Crystal record: Ga4Al3As7 (C2)

The starting structure is that of GaAs (F-43m), with 3/7 of the Ga replaced by Al in one ordered arrangement.

Method
PBEsol: plane-wave DFT (GPAW), gave the structure
HSE06@PBE: hybrid DFT (GPAW), at the PBEsol geometry

Computing times, on virtual CPUs of a shared Intel Xeon server
Method | k-points | One run
PBEsol (GPAW) | 5×5×3 | 2 min on 2 CPUs
mBJ (VASP) | 5×5×3 | not given
HSE06@PBE (GPAW) | 3×3×2 | 2.7 min on 2 CPUs
One run is the wall time to compute the 14-atom cell from scratch, at fixed geometry with those k-points, plus any analysis of its bands, orbitals and charges, which differs between methods.

Properties
Property | Method and value
Band gap (eV) | PBEsol gives 1.03, HSE06@PBE gives 1.81
Formation energy (eV/atom) | PBEsol gives −0.359
Volume per atom (Å³) | PBEsol gives 23.00

In PBEsol the gap is direct; the valence edge is mainly As p; the conduction edge is mainly As s and Ga s.

Experiment
The measured band gap is 1.937 eV at 293 K (Papatryfonos et al., 2021; on samples of about this composition whose sites are disordered), while HSE06@PBE gives 1.81 eV. The measured smallest direct gap is 1.937 eV at 293 K (Papatryfonos et al., 2021; on samples of about this composition whose sites are disordered), while PBEsol gives 1.03 eV.

Stability
At 0 K, PBEsol finds no imaginary vibration at the zone centre.

Structure
The crystal is monoclinic (C2). Its primitive cell in POSCAR format:
Ga4Al3As7
1.0
6.3608 -2.8434 0.0009
6.3608 2.8434 0.0009
-1.2709 0 8.9029
Al Ga As
3 4 7
Direct
0.143 0.5713 0.5714
0.2848 0.7152 0
0.4287 0.857 0.4286
0.5716 0.9999 0.8573
0.7143 0.1426 0.2857
0.8574 0.2857 0.7143
0.0001 0.4284 0.1427
0.5348 0.4652 0.5
0.6777 0.6074 0.9287
0.8214 0.7497 0.3576
0.9652 0.892 0.7855
0.108 0.0348 0.2145
0.2503 0.1786 0.6424
0.3926 0.3223 0.0713